Relaxed structures: Pt3In

In Pt3In, every In atom was replaced by Mg, Zn or Cd. Each began in the structure of Pt3In, and the atoms and the lattice relaxed within its symmetry.

Pt3In (Cmmm), relaxed in r2SCAN (our DFT code):
{"group": "Cmmm", "cell": {"a": 5.665, "b": 7.532, "c": 3.059}, "sites": [["In", "2b", 0, 0.5, 0], ["Pt", "2a", 0, 0, 0], ["Pt", "4f", 0.25, 0.25, 0.5]]}

Pt3In (Cmmm), relaxed in PBEsol (our DFT code):
{"group": "Cmmm", "cell": {"a": 5.645, "b": 7.534, "c": 3.016}, "sites": [["In", "2b", 0, 0.5, 0], ["Pt", "2a", 0, 0, 0], ["Pt", "4f", 0.25, 0.25, 0.5]]}

Pt3In (Cmmm), relaxed in rev-vdW-DF2 (VASP):
{"group": "Cmmm", "cell": {"a": 5.692, "b": 7.564, "c": 3.056}, "sites": [["In", "2b", 0, 0.5, 0], ["Pt", "2a", 0, 0, 0], ["Pt", "4f", 0.25, 0.25, 0.5]]}

Pt3In (Cmmm), relaxed in r2SCAN+SOC (our DFT code):
{"group": "Cmmm", "cell": {"a": 5.665, "b": 7.552, "c": 3.048}, "sites": [["In", "2b", 0, 0.5, 0], ["Pt", "2a", 0, 0, 0], ["Pt", "4f", 0.25, 0.25, 0.5]]}

Pt3In (Cmmm), relaxed in r2SCAN-L (VASP):
{"group": "Cmmm", "cell": {"a": 5.718, "b": 7.577, "c": 3.09}, "sites": [["In", "2b", 0, 0.5, 0], ["Pt", "2a", 0, 0, 0], ["Pt", "4f", 0.25, 0.25, 0.5]]}

Pt3In (Cmmm), relaxed in HSE06 (our DFT code):
{"group": "Cmmm", "cell": {"a": 5.67, "b": 7.48, "c": 3.058}, "sites": [["In", "2b", 0, 0.5, 0], ["Pt", "2a", 0, 0, 0], ["Pt", "4f", 0.25, 0.25, 0.5]]}

Pt3In (Cmmm), relaxed in HSEsol+SOC (our DFT code):
{"group": "Cmmm", "cell": {"a": 5.624, "b": 7.456, "c": 3.012}, "sites": [["In", "2b", 0, 0.5, 0], ["Pt", "2a", 0, 0, 0], ["Pt", "4f", 0.25, 0.25, 0.5]]}

Pt3Mg (Cmmm), relaxed in rev-vdW-DF2 (VASP):
{"group": "Cmmm", "cell": {"a": 5.643, "b": 7.637, "c": 2.852}, "sites": [["Mg", "2b", 0, 0.5, 0], ["Pt", "2a", 0, 0, 0], ["Pt", "4f", 0.25, 0.25, 0.5]]}

Pt3Mg (Cmmm), relaxed in r2SCAN+SOC (our DFT code):
{"group": "Cmmm", "cell": {"a": 5.611, "b": 7.631, "c": 2.845}, "sites": [["Mg", "2b", 0, 0.5, 0], ["Pt", "2a", 0, 0, 0], ["Pt", "4f", 0.25, 0.25, 0.5]]}

Pt3Mg (Cmmm), relaxed in r2SCAN-L (VASP):
{"group": "Cmmm", "cell": {"a": 5.667, "b": 7.635, "c": 2.883}, "sites": [["Mg", "2b", 0, 0.5, 0], ["Pt", "2a", 0, 0, 0], ["Pt", "4f", 0.25, 0.25, 0.5]]}

Pt3Mg (Cmmm), relaxed in HSE06 (our DFT code):
{"group": "Cmmm", "cell": {"a": 5.602, "b": 7.611, "c": 2.844}, "sites": [["Mg", "2b", 0, 0.5, 0], ["Pt", "2a", 0, 0, 0], ["Pt", "4f", 0.25, 0.25, 0.5]]}

Pt3Mg (Cmmm), relaxed in HSEsol+SOC (our DFT code):
{"group": "Cmmm", "cell": {"a": 5.546, "b": 7.603, "c": 2.806}, "sites": [["Mg", "2b", 0, 0.5, 0], ["Pt", "2a", 0, 0, 0], ["Pt", "4f", 0.25, 0.25, 0.5]]}

Pt3Zn (Cmmm), relaxed in r2SCAN (our DFT code):
{"group": "Cmmm", "cell": {"a": 5.605, "b": 7.556, "c": 2.796}, "sites": [["Pt", "2a", 0, 0, 0], ["Pt", "4f", 0.25, 0.25, 0.5], ["Zn", "2b", 0, 0.5, 0]]}

Pt3Zn (Cmmm), relaxed in PBEsol (our DFT code):
{"group": "Cmmm", "cell": {"a": 5.575, "b": 7.532, "c": 2.775}, "sites": [["Pt", "2a", 0, 0, 0], ["Pt", "4f", 0.25, 0.25, 0.5], ["Zn", "2b", 0, 0.5, 0]]}

Pt3Zn (Cmmm), relaxed in rev-vdW-DF2 (VASP):
{"group": "Cmmm", "cell": {"a": 5.627, "b": 7.585, "c": 2.802}, "sites": [["Pt", "2a", 0, 0, 0], ["Pt", "4f", 0.25, 0.25, 0.5], ["Zn", "2b", 0, 0.5, 0]]}

Pt3Zn (Cmmm), relaxed in r2SCAN+SOC (our DFT code):
{"group": "Cmmm", "cell": {"a": 5.597, "b": 7.566, "c": 2.794}, "sites": [["Pt", "2a", 0, 0, 0], ["Pt", "4f", 0.25, 0.25, 0.5], ["Zn", "2b", 0, 0.5, 0]]}

Pt3Zn (Cmmm), relaxed in r2SCAN-L (VASP):
{"group": "Cmmm", "cell": {"a": 5.659, "b": 7.608, "c": 2.824}, "sites": [["Pt", "2a", 0, 0, 0], ["Pt", "4f", 0.25, 0.25, 0.5], ["Zn", "2b", 0, 0.5, 0]]}

Pt3Zn (Cmmm), relaxed in HSE06 (our DFT code):
{"group": "Cmmm", "cell": {"a": 5.593, "b": 7.584, "c": 2.782}, "sites": [["Pt", "2a", 0, 0, 0], ["Pt", "4f", 0.25, 0.25, 0.5], ["Zn", "2b", 0, 0.5, 0]]}

Pt3Zn (Cmmm), relaxed in HSEsol+SOC (our DFT code):
{"group": "Cmmm", "cell": {"a": 5.529, "b": 7.548, "c": 2.755}, "sites": [["Pt", "2a", 0, 0, 0], ["Pt", "4f", 0.25, 0.25, 0.5], ["Zn", "2b", 0, 0.5, 0]]}

Pt3Cd (Cmmm), relaxed in r2SCAN (our DFT code):
{"group": "Cmmm", "cell": {"a": 5.776, "b": 7.798, "c": 2.842}, "sites": [["Cd", "2b", 0, 0.5, 0], ["Pt", "2a", 0, 0, 0], ["Pt", "4f", 0.25, 0.25, 0.5]]}

Pt3Cd (Cmmm), relaxed in PBEsol (our DFT code):
{"group": "Cmmm", "cell": {"a": 5.734, "b": 7.768, "c": 2.819}, "sites": [["Cd", "2b", 0, 0.5, 0], ["Pt", "2a", 0, 0, 0], ["Pt", "4f", 0.25, 0.25, 0.5]]}

Pt3Cd (Cmmm), relaxed in rev-vdW-DF2 (VASP):
{"group": "Cmmm", "cell": {"a": 5.792, "b": 7.832, "c": 2.847}, "sites": [["Cd", "2b", 0, 0.5, 0], ["Pt", "2a", 0, 0, 0], ["Pt", "4f", 0.25, 0.25, 0.5]]}

Pt3Cd (Cmmm), relaxed in r2SCAN+SOC (our DFT code):
{"group": "Cmmm", "cell": {"a": 5.766, "b": 7.814, "c": 2.84}, "sites": [["Cd", "2b", 0, 0.5, 0], ["Pt", "2a", 0, 0, 0], ["Pt", "4f", 0.25, 0.25, 0.5]]}

Pt3Cd (Cmmm), relaxed in r2SCAN-L (VASP):
{"group": "Cmmm", "cell": {"a": 5.829, "b": 7.864, "c": 2.873}, "sites": [["Cd", "2b", 0, 0.5, 0], ["Pt", "2a", 0, 0, 0], ["Pt", "4f", 0.25, 0.25, 0.5]]}

Pt3Cd (Cmmm), relaxed in HSE06 (our DFT code):
{"group": "Cmmm", "cell": {"a": 5.757, "b": 7.821, "c": 2.827}, "sites": [["Cd", "2b", 0, 0.5, 0], ["Pt", "2a", 0, 0, 0], ["Pt", "4f", 0.25, 0.25, 0.5]]}

Pt3Cd (Cmmm), relaxed in HSEsol+SOC (our DFT code):
{"group": "Cmmm", "cell": {"a": 5.696, "b": 7.773, "c": 2.798}, "sites": [["Cd", "2b", 0, 0.5, 0], ["Pt", "2a", 0, 0, 0], ["Pt", "4f", 0.25, 0.25, 0.5]]}

Pt3Cd (Cmmm), held on the lattice of Pt3In, relaxed in r2SCAN (our DFT code):
{"group": "Cmmm", "cell": {"a": 5.665, "b": 7.532, "c": 3.059}, "sites": [["Cd", "2b", 0, 0.5, 0], ["Pt", "2a", 0, 0, 0], ["Pt", "4f", 0.25, 0.25, 0.5]]}

Pt3Cd (Cmmm), held on the lattice of Pt3In, relaxed in PBEsol (our DFT code):
{"group": "Cmmm", "cell": {"a": 5.645, "b": 7.534, "c": 3.016}, "sites": [["Cd", "2b", 0, 0.5, 0], ["Pt", "2a", 0, 0, 0], ["Pt", "4f", 0.25, 0.25, 0.5]]}

Pt3Cd (Cmmm), held on the lattice of Pt3In, relaxed in rev-vdW-DF2 (VASP):
{"group": "Cmmm", "cell": {"a": 5.692, "b": 7.565, "c": 3.055}, "sites": [["Cd", "2b", 0, 0.5, 0], ["Pt", "2a", 0, 0, 0], ["Pt", "4f", 0.25, 0.25, 0.5]]}

Pt3Cd (Cmmm), held on the lattice of Pt3In, relaxed in r2SCAN+SOC (our DFT code):
{"group": "Cmmm", "cell": {"a": 5.665, "b": 7.552, "c": 3.048}, "sites": [["Cd", "2b", 0, 0.5, 0], ["Pt", "2a", 0, 0, 0], ["Pt", "4f", 0.25, 0.25, 0.5]]}

Pt3Cd (Cmmm), held on the lattice of Pt3In, relaxed in r2SCAN-L (VASP):
{"group": "Cmmm", "cell": {"a": 5.718, "b": 7.577, "c": 3.09}, "sites": [["Cd", "2b", 0, 0.5, 0], ["Pt", "2a", 0, 0, 0], ["Pt", "4f", 0.25, 0.25, 0.5]]}

Pt3Cd (Cmmm), held on the lattice of Pt3In, relaxed in HSE06 (our DFT code):
{"group": "Cmmm", "cell": {"a": 5.67, "b": 7.48, "c": 3.058}, "sites": [["Cd", "2b", 0, 0.5, 0], ["Pt", "2a", 0, 0, 0], ["Pt", "4f", 0.25, 0.25, 0.5]]}

Pt3Cd (Cmmm), held on the lattice of Pt3In, relaxed in HSEsol+SOC (our DFT code):
{"group": "Cmmm", "cell": {"a": 5.624, "b": 7.457, "c": 3.011}, "sites": [["Cd", "2b", 0, 0.5, 0], ["Pt", "2a", 0, 0, 0], ["Pt", "4f", 0.25, 0.25, 0.5]]}
